Cubic Ga5AgS8 from first principles

This crystal was modelled from Sc5AgS8 (F-43m) by replacing Sc by Ga.

We optimised the atoms and lattice with plane-wave r2SCAN in our DFT code, keeping the symmetry. We then ran the hybrid HSE06 (our DFT code) on the result. For comparison we relaxed it with PBEsol (our DFT code).

Computing times, on virtual CPUs of a shared AMD EPYC server
Method | k-points | One run
r2SCAN (our DFT code) | 5×5×5 | 46 s on 1 CPU
r2SCAN (VASP) | 5×5×5 | not given
PBEsol (our DFT code) | 5×5×5 | 24 s on 1 CPU
TASK (VASP) | 5×5×5 | not given
HSE06 (our DFT code) | 3×3×3 | 88 s on 2 CPUs
One run is the wall time to compute the 14-atom cell from scratch, at fixed geometry with those k-points, plus any analysis of its bands, orbitals and charges, which differs between methods.

A machine-learned potential finds that this structure, once disturbed, distorts and gains at least 18 meV per atom. The formation energy's elemental references include the S8 molecule.

The crystal is cubic (F-43m). Its primitive cell in fractional coordinates:
a, b, c = 7.252, 7.252, 7.252 Å; α, β, γ = 60°, 60°, 60°
S 0.6171 0.1487 0.6171
S 0.6171 0.6171 0.1487
S 0.6171 0.6171 0.6171
S 0.1487 0.6171 0.6171
S 0.1358 0.5927 0.1358
S 0.1358 0.1358 0.5927
S 0.1358 0.1358 0.1358
S 0.5927 0.1358 0.1358
Ga 0.75 0.75 0.75
Ga 0.3679 0.8962 0.3679
Ga 0.3679 0.3679 0.8962
Ga 0.3679 0.3679 0.3679
Ga 0.8962 0.3679 0.3679
Ag 0 0 0

Band gap (eV): r2SCAN gives 0.49, HSE06 gives 1.05, PBEsol gives 0.06
Formation energy (eV/atom): r2SCAN gives −0.662, PBEsol gives −0.576
Volume per atom (Å³): r2SCAN gives 19.27, PBEsol gives 18.95
Bulk modulus (GPa): PBEsol gives 84
Shear modulus (GPa): PBEsol gives 21
Highest phonon at Γ (cm⁻¹): PBEsol gives 424

In r2SCAN the gap is indirect; the valence edge is mainly S p and Ag d; the conduction edge is mainly Ga s and S s.

At 0 K, PBEsol finds no imaginary vibration at the zone centre.